Relaxed structures: Zn5S3Se2

In Zn5S3Se2, a fraction x of the Zn atoms was replaced by Mg. Every composition used one cell of 10 atoms with 5 of these sites, and the atoms and the lattice relaxed.

Zn5S3Se2 (Cm), relaxed in HSE06 (our DFT code):
{"group": "Cm", "cell": {"a": 12.984, "b": 3.913, "c": 9.585, "beta": 119.54}, "sites": [["S", "2a", 0.0001, 0, 0.2505], ["S", "2a", 0.1009, 0.5, 0.6471], ["S", "2a", 0.3999, 0, 0.8535], ["Se", "2a", 0.1972, 0, 0.0436], ["Se", "2a", 0.3015, 0.5, 0.4549], ["Zn", "2a", 0.0941, 0.5, 0.3969], ["Zn", "2a", 0.1997, 0, 0.7884], ["Zn", "2a", 0.3044, 0.5, 0.201], ["Zn", "2a", 0.4084, 0, 0.6137], ["Zn", "2a", 0.4937, 0.5, 0.0004]]}

Zn5S3Se2 (Cm), relaxed in r2SCAN (our DFT code):
{"group": "Cm", "cell": {"a": 12.9, "b": 3.888, "c": 9.523, "beta": 119.56}, "sites": [["S", "2a", 0.0002, 0, 0.2505], ["S", "2a", 0.1008, 0.5, 0.647], ["S", "2a", 0.3999, 0, 0.8537], ["Se", "2a", 0.1971, 0, 0.0434], ["Se", "2a", 0.3015, 0.5, 0.455], ["Zn", "2a", 0.094, 0.5, 0.3968], ["Zn", "2a", 0.1997, 0, 0.7881], ["Zn", "2a", 0.3045, 0.5, 0.2011], ["Zn", "2a", 0.4086, 0, 0.6141], ["Zn", "2a", 0.4936, 0.5, 0.0004]]}

Zn5S3Se2 (Cm), relaxed in vdW-DF2 (VASP):
{"group": "Cm", "cell": {"a": 13.374, "b": 4.031, "c": 9.872, "beta": 119.56}, "sites": [["S", "2a", 0.1009, 0.5, 0.6468], ["S", "2a", 0.3998, 0, 0.8536], ["S", "2a", 0.5, 0.5, 0.2504], ["Se", "2a", 0.197, 0, 0.0433], ["Se", "2a", 0.3017, 0.5, 0.4552], ["Zn", "2a", 0.094, 0.5, 0.397], ["Zn", "2a", 0.1998, 0, 0.7879], ["Zn", "2a", 0.3046, 0.5, 0.2009], ["Zn", "2a", 0.4087, 0, 0.6141], ["Zn", "2a", 0.4935, 0.5, 0.0007]]}

Zn5S3Se2 (Cm), relaxed in r2SCAN+D4 (our DFT code):
{"group": "Cm", "cell": {"a": 12.855, "b": 3.874, "c": 9.489, "beta": 119.56}, "sites": [["S", "2a", 0.1001, 0.5, 0.1462], ["S", "2a", 0.3991, 0, 0.353], ["S", "2a", 0.4998, 0.5, 0.7495], ["Se", "2a", 0.1985, 0, 0.5449], ["Se", "2a", 0.303, 0.5, 0.9567], ["Zn", "2a", 0.0065, 0, 0.9996], ["Zn", "2a", 0.0912, 0.5, 0.3857], ["Zn", "2a", 0.1954, 0, 0.7989], ["Zn", "2a", 0.3004, 0.5, 0.2121], ["Zn", "2a", 0.406, 0, 0.6033]]}

Zn5S3Se2 (Cm), relaxed in PBE0 (our DFT code):
{"group": "Cm", "cell": {"a": 12.971, "b": 3.909, "c": 9.576, "beta": 119.54}, "sites": [["S", "2a", 0.0001, 0, 0.2505], ["S", "2a", 0.1009, 0.5, 0.6471], ["S", "2a", 0.3999, 0, 0.8536], ["Se", "2a", 0.1972, 0, 0.0436], ["Se", "2a", 0.3015, 0.5, 0.4549], ["Zn", "2a", 0.0941, 0.5, 0.3969], ["Zn", "2a", 0.1997, 0, 0.7884], ["Zn", "2a", 0.3044, 0.5, 0.201], ["Zn", "2a", 0.4084, 0, 0.6137], ["Zn", "2a", 0.4937, 0.5, 0.0004]]}

Zn5S3Se2 (Cm), relaxed in BLYP (SIESTA):
{"group": "Cm", "cell": {"a": 13.373, "b": 4.034, "c": 9.872, "beta": 119.53}, "sites": [["S", "2a", 0.101, 0.5, 0.6475], ["S", "2a", 0.4002, 0, 0.8532], ["S", "2a", 0.4998, 0.5, 0.2504], ["Se", "2a", 0.1974, 0, 0.044], ["Se", "2a", 0.3013, 0.5, 0.4546], ["Zn", "2a", 0.0937, 0.5, 0.397], ["Zn", "2a", 0.2004, 0, 0.7892], ["Zn", "2a", 0.3044, 0.5, 0.2009], ["Zn", "2a", 0.4081, 0, 0.6125], ["Zn", "2a", 0.4938, 0.5, 0.0006]]}

Mg2Zn3S3Se2 (Cm), relaxed in HSE06 (our DFT code):
{"group": "Cm", "cell": {"a": 13.265, "b": 3.966, "c": 9.776, "beta": 119.92}, "sites": [["Mg", "2a", 0.0878, 0.5, 0.378], ["Mg", "2a", 0.1974, 0, 0.8042], ["S", "2a", 0.1011, 0.5, 0.1363], ["S", "2a", 0.3943, 0, 0.3552], ["S", "2a", 0.4954, 0.5, 0.7464], ["Se", "2a", 0.2005, 0, 0.5461], ["Se", "2a", 0.3126, 0.5, 0.9708], ["Zn", "2a", 0.0075, 0, 0.9953], ["Zn", "2a", 0.3003, 0.5, 0.215], ["Zn", "2a", 0.4031, 0, 0.6027]]}

Mg2Zn3S3Se2 (Cm), relaxed in PBEsol (our DFT code):
{"group": "Cm", "cell": {"a": 13.172, "b": 3.923, "c": 9.701, "beta": 120.05}, "sites": [["Mg", "2a", 0.3024, 0.5, 0.1945], ["Mg", "2a", 0.4139, 0, 0.6252], ["S", "2a", 0.0062, 0, 0.2547], ["S", "2a", 0.1071, 0.5, 0.6439], ["S", "2a", 0.3984, 0, 0.8669], ["Se", "2a", 0.1844, 0, 0.0249], ["Se", "2a", 0.2992, 0.5, 0.4538], ["Zn", "2a", 0.0973, 0.5, 0.397], ["Zn", "2a", 0.1993, 0, 0.7834], ["Zn", "2a", 0.4918, 0.5, 0.0057]]}

Mg2Zn3S3Se2 (Cm), relaxed in r2SCAN (our DFT code):
{"group": "Cm", "cell": {"a": 13.218, "b": 3.949, "c": 9.737, "beta": 120.0}, "sites": [["Mg", "2a", 0.3022, 0.5, 0.1951], ["Mg", "2a", 0.4127, 0, 0.623], ["S", "2a", 0.0053, 0, 0.2542], ["S", "2a", 0.1063, 0.5, 0.6445], ["S", "2a", 0.3988, 0, 0.8652], ["Se", "2a", 0.1862, 0, 0.0274], ["Se", "2a", 0.2994, 0.5, 0.4539], ["Zn", "2a", 0.0972, 0.5, 0.3973], ["Zn", "2a", 0.1996, 0, 0.7844], ["Zn", "2a", 0.4923, 0.5, 0.0052]]}

Mg2Zn3S3Se2 (Cm), relaxed in r2SCAN+D4 (our DFT code):
{"group": "Cm", "cell": {"a": 13.174, "b": 3.934, "c": 9.705, "beta": 120.01}, "sites": [["Mg", "2a", 0.3023, 0.5, 0.1952], ["Mg", "2a", 0.4129, 0, 0.6233], ["S", "2a", 0.0052, 0, 0.2542], ["S", "2a", 0.1063, 0.5, 0.6443], ["S", "2a", 0.3987, 0, 0.8652], ["Se", "2a", 0.1861, 0, 0.0274], ["Se", "2a", 0.2995, 0.5, 0.454], ["Zn", "2a", 0.0972, 0.5, 0.3971], ["Zn", "2a", 0.1995, 0, 0.7842], ["Zn", "2a", 0.4922, 0.5, 0.0052]]}

Mg2Zn3S3Se2 (Cm), relaxed in BLYP (SIESTA):
{"group": "Cm", "cell": {"a": 13.619, "b": 4.086, "c": 10.042, "beta": 119.91}, "sites": [["Mg", "2a", 0.0899, 0.5, 0.3814], ["Mg", "2a", 0.1979, 0, 0.8041], ["S", "2a", 0.1007, 0.5, 0.1388], ["S", "2a", 0.3956, 0, 0.3545], ["S", "2a", 0.4966, 0.5, 0.7467], ["Se", "2a", 0.1996, 0, 0.5463], ["Se", "2a", 0.31, 0.5, 0.967], ["Zn", "2a", 0.0071, 0, 0.9955], ["Zn", "2a", 0.2999, 0.5, 0.2139], ["Zn", "2a", 0.4026, 0, 0.6017]]}

Mg3Zn2S3Se2 (Cm), relaxed in HSE06 (our DFT code):
{"group": "Cm", "cell": {"a": 13.369, "b": 4.003, "c": 9.877, "beta": 120.0}, "sites": [["Mg", "2a", 0.3048, 0.5, 0.1981], ["Mg", "2a", 0.4091, 0, 0.6155], ["Mg", "2a", 0.4928, 0.5, 0.0046], ["S", "2a", 0.0067, 0, 0.2624], ["S", "2a", 0.1044, 0.5, 0.647], ["S", "2a", 0.3948, 0, 0.8534], ["Se", "2a", 0.1941, 0, 0.0312], ["Se", "2a", 0.2972, 0.5, 0.451], ["Zn", "2a", 0.0974, 0.5, 0.4031], ["Zn", "2a", 0.1987, 0, 0.7837]]}

Mg3Zn2S3Se2 (Cm), relaxed in PBEsol (our DFT code):
{"group": "Cm", "cell": {"a": 13.302, "b": 3.968, "c": 9.829, "beta": 120.16}, "sites": [["Mg", "2a", 0.3048, 0.5, 0.1974], ["Mg", "2a", 0.4099, 0, 0.6167], ["Mg", "2a", 0.493, 0.5, 0.0065], ["S", "2a", 0.0085, 0, 0.266], ["S", "2a", 0.1056, 0.5, 0.6467], ["S", "2a", 0.3933, 0, 0.8535], ["Se", "2a", 0.1929, 0, 0.0272], ["Se", "2a", 0.2959, 0.5, 0.45], ["Zn", "2a", 0.0978, 0.5, 0.4044], ["Zn", "2a", 0.1982, 0, 0.7816]]}

Mg3Zn2S3Se2 (Cm), relaxed in r2SCAN (our DFT code):
{"group": "Cm", "cell": {"a": 13.337, "b": 3.99, "c": 9.852, "beta": 120.07}, "sites": [["Mg", "2a", 0.3047, 0.5, 0.1977], ["Mg", "2a", 0.4091, 0, 0.6156], ["Mg", "2a", 0.493, 0.5, 0.0053], ["S", "2a", 0.0075, 0, 0.2641], ["S", "2a", 0.1049, 0.5, 0.6469], ["S", "2a", 0.3941, 0, 0.8534], ["Se", "2a", 0.1938, 0, 0.0297], ["Se", "2a", 0.2966, 0.5, 0.4505], ["Zn", "2a", 0.0978, 0.5, 0.4039], ["Zn", "2a", 0.1985, 0, 0.7828]]}

Mg3Zn2S3Se2 (Cm), relaxed in vdW-DF2 (VASP):
{"group": "Cm", "cell": {"a": 13.616, "b": 4.098, "c": 10.063, "beta": 119.88}, "sites": [["Mg", "2a", 0.305, 0.5, 0.1987], ["Mg", "2a", 0.4083, 0, 0.6151], ["Mg", "2a", 0.4921, 0.5, 0.0024], ["S", "2a", 0.0038, 0, 0.2569], ["S", "2a", 0.1025, 0.5, 0.6466], ["S", "2a", 0.3972, 0, 0.8538], ["Se", "2a", 0.1952, 0, 0.0363], ["Se", "2a", 0.2996, 0.5, 0.4527], ["Zn", "2a", 0.097, 0.5, 0.4015], ["Zn", "2a", 0.1994, 0, 0.7858]]}

Mg3Zn2S3Se2 (Cm), relaxed in r2SCAN+D4 (our DFT code):
{"group": "Cm", "cell": {"a": 13.293, "b": 3.976, "c": 9.82, "beta": 120.1}, "sites": [["Mg", "2a", 0.3047, 0.5, 0.1977], ["Mg", "2a", 0.4093, 0, 0.6159], ["Mg", "2a", 0.493, 0.5, 0.0055], ["S", "2a", 0.0075, 0, 0.264], ["S", "2a", 0.1048, 0.5, 0.6468], ["S", "2a", 0.3941, 0, 0.8535], ["Se", "2a", 0.1937, 0, 0.0296], ["Se", "2a", 0.2968, 0.5, 0.4506], ["Zn", "2a", 0.0977, 0.5, 0.4037], ["Zn", "2a", 0.1984, 0, 0.7826]]}

Mg3Zn2S3Se2 (Cm), relaxed in PBE0 (our DFT code):
{"group": "Cm", "cell": {"a": 13.362, "b": 3.999, "c": 9.873, "beta": 120.01}, "sites": [["Mg", "2a", 0.3048, 0.5, 0.198], ["Mg", "2a", 0.4092, 0, 0.6157], ["Mg", "2a", 0.4928, 0.5, 0.0048], ["S", "2a", 0.0068, 0, 0.2626], ["S", "2a", 0.1045, 0.5, 0.6469], ["S", "2a", 0.3947, 0, 0.8535], ["Se", "2a", 0.1941, 0, 0.0309], ["Se", "2a", 0.2971, 0.5, 0.451], ["Zn", "2a", 0.0975, 0.5, 0.4032], ["Zn", "2a", 0.1986, 0, 0.7835]]}

Mg3Zn2S3Se2 (Cm), relaxed in BLYP (SIESTA):
{"group": "Cm", "cell": {"a": 13.704, "b": 4.117, "c": 10.128, "beta": 119.93}, "sites": [["Mg", "2a", 0.3045, 0.5, 0.1982], ["Mg", "2a", 0.4074, 0, 0.6133], ["Mg", "2a", 0.4928, 0.5, 0.0032], ["S", "2a", 0.0051, 0, 0.2595], ["S", "2a", 0.1034, 0.5, 0.6474], ["S", "2a", 0.3962, 0, 0.8531], ["Se", "2a", 0.1951, 0, 0.035], ["Se", "2a", 0.2985, 0.5, 0.4514], ["Zn", "2a", 0.0975, 0.5, 0.403], ["Zn", "2a", 0.1995, 0, 0.7858]]}

Mg4ZnS3Se2 (Cm), relaxed in HSE06 (our DFT code):
{"group": "Cm", "cell": {"a": 13.45, "b": 4.042, "c": 9.955, "beta": 119.77}, "sites": [["Mg", "2a", 0.0103, 0, 0.0014], ["Mg", "2a", 0.0885, 0.5, 0.3828], ["Mg", "2a", 0.197, 0, 0.8039], ["Mg", "2a", 0.4027, 0, 0.5978], ["S", "2a", 0.1067, 0.5, 0.1489], ["S", "2a", 0.3928, 0, 0.3442], ["S", "2a", 0.4985, 0.5, 0.7475], ["Se", "2a", 0.196, 0, 0.5465], ["Se", "2a", 0.307, 0.5, 0.9663], ["Zn", "2a", 0.3005, 0.5, 0.2106]]}

Mg4ZnS3Se2 (Cm), relaxed in PBEsol (our DFT code):
{"group": "Cm", "cell": {"a": 13.395, "b": 4.019, "c": 9.925, "beta": 119.82}, "sites": [["Mg", "2a", 0.0111, 0, 0.0015], ["Mg", "2a", 0.0875, 0.5, 0.3814], ["Mg", "2a", 0.1975, 0, 0.8052], ["Mg", "2a", 0.4018, 0, 0.5962], ["S", "2a", 0.1086, 0.5, 0.1496], ["S", "2a", 0.391, 0, 0.3418], ["S", "2a", 0.498, 0.5, 0.7468], ["Se", "2a", 0.1954, 0, 0.5468], ["Se", "2a", 0.3084, 0.5, 0.9694], ["Zn", "2a", 0.3007, 0.5, 0.2111]]}

Mg4ZnS3Se2 (Cm), relaxed in r2SCAN (our DFT code):
{"group": "Cm", "cell": {"a": 13.428, "b": 4.035, "c": 9.941, "beta": 119.8}, "sites": [["Mg", "2a", 0.0979, 0.5, 0.4029], ["Mg", "2a", 0.3027, 0.5, 0.1954], ["Mg", "2a", 0.4117, 0, 0.6174], ["Mg", "2a", 0.4894, 0.5, 0.9984], ["S", "2a", 0.0017, 0, 0.2528], ["S", "2a", 0.1079, 0.5, 0.657], ["S", "2a", 0.3924, 0, 0.8507], ["Se", "2a", 0.1925, 0, 0.0326], ["Se", "2a", 0.3043, 0.5, 0.4534], ["Zn", "2a", 0.1994, 0, 0.7894]]}

Mg4ZnS3Se2 (Cm), relaxed in r2SCAN+D4 (our DFT code):
{"group": "Cm", "cell": {"a": 13.384, "b": 4.021, "c": 9.909, "beta": 119.81}, "sites": [["Mg", "2a", 0.0979, 0.5, 0.4029], ["Mg", "2a", 0.3027, 0.5, 0.1954], ["Mg", "2a", 0.4118, 0, 0.6176], ["Mg", "2a", 0.4894, 0.5, 0.9985], ["S", "2a", 0.0017, 0, 0.2529], ["S", "2a", 0.1079, 0.5, 0.6568], ["S", "2a", 0.3925, 0, 0.8508], ["Se", "2a", 0.1924, 0, 0.0325], ["Se", "2a", 0.3044, 0.5, 0.4534], ["Zn", "2a", 0.1994, 0, 0.7892]]}

Mg4ZnS3Se2 (Cm), relaxed in BLYP (SIESTA):
{"group": "Cm", "cell": {"a": 13.78, "b": 4.152, "c": 10.194, "beta": 119.77}, "sites": [["Mg", "2a", 0.0971, 0.5, 0.4013], ["Mg", "2a", 0.3034, 0.5, 0.1967], ["Mg", "2a", 0.4098, 0, 0.6148], ["Mg", "2a", 0.4901, 0.5, 0.9984], ["S", "2a", 0.0014, 0, 0.2521], ["S", "2a", 0.1055, 0.5, 0.6539], ["S", "2a", 0.395, 0, 0.8512], ["Se", "2a", 0.1941, 0, 0.0374], ["Se", "2a", 0.3035, 0.5, 0.4533], ["Zn", "2a", 0.2001, 0, 0.7908]]}

Mg5S3Se2 (Cm), relaxed in HSE06 (our DFT code):
{"group": "Cm", "cell": {"a": 13.56, "b": 4.085, "c": 10.006, "beta": 119.62}, "sites": [["Mg", "2a", 0.0941, 0.5, 0.3965], ["Mg", "2a", 0.1997, 0, 0.7877], ["Mg", "2a", 0.3041, 0.5, 0.201], ["Mg", "2a", 0.4093, 0, 0.6148], ["Mg", "2a", 0.4934, 0.5, 0.0004], ["S", "2a", 0, 0, 0.2506], ["S", "2a", 0.1011, 0.5, 0.6468], ["S", "2a", 0.4, 0, 0.854], ["Se", "2a", 0.1966, 0, 0.0425], ["Se", "2a", 0.3017, 0.5, 0.4556]]}

Mg5S3Se2 (Cm), relaxed in vdW-DF2 (VASP):
{"group": "Cm", "cell": {"a": 13.75, "b": 4.142, "c": 10.146, "beta": 119.6}, "sites": [["Mg", "2a", 0.0939, 0.5, 0.3965], ["Mg", "2a", 0.1997, 0, 0.7873], ["Mg", "2a", 0.3044, 0.5, 0.201], ["Mg", "2a", 0.4095, 0, 0.6152], ["Mg", "2a", 0.4931, 0.5, 0.0004], ["S", "2a", 0.1011, 0.5, 0.6467], ["S", "2a", 0.3999, 0, 0.854], ["S", "2a", 0.4999, 0.5, 0.2505], ["Se", "2a", 0.1966, 0, 0.0425], ["Se", "2a", 0.3019, 0.5, 0.4558]]}

Mg5S3Se2 (Cm), relaxed in r2SCAN+D4 (our DFT code):
{"group": "Cm", "cell": {"a": 13.509, "b": 4.07, "c": 9.968, "beta": 119.64}, "sites": [["Mg", "2a", 0.0942, 0.5, 0.3965], ["Mg", "2a", 0.1996, 0, 0.7878], ["Mg", "2a", 0.304, 0.5, 0.201], ["Mg", "2a", 0.4092, 0, 0.6147], ["Mg", "2a", 0.4935, 0.5, 0.0005], ["S", "2a", 0, 0, 0.2506], ["S", "2a", 0.1011, 0.5, 0.6468], ["S", "2a", 0.4, 0, 0.8541], ["Se", "2a", 0.1965, 0, 0.0425], ["Se", "2a", 0.3017, 0.5, 0.4555]]}

Mg5S3Se2 (Cm), relaxed in BLYP (SIESTA):
{"group": "Cm", "cell": {"a": 13.875, "b": 4.183, "c": 10.243, "beta": 119.59}, "sites": [["Mg", "2a", 0.0945, 0.5, 0.3972], ["Mg", "2a", 0.1997, 0, 0.7886], ["Mg", "2a", 0.3041, 0.5, 0.2007], ["Mg", "2a", 0.4082, 0, 0.6133], ["Mg", "2a", 0.4938, 0.5, 0.0003], ["S", "2a", 0.0001, 0, 0.2506], ["S", "2a", 0.101, 0.5, 0.6472], ["S", "2a", 0.3999, 0, 0.8535], ["Se", "2a", 0.1971, 0, 0.0434], ["Se", "2a", 0.3016, 0.5, 0.455]]}
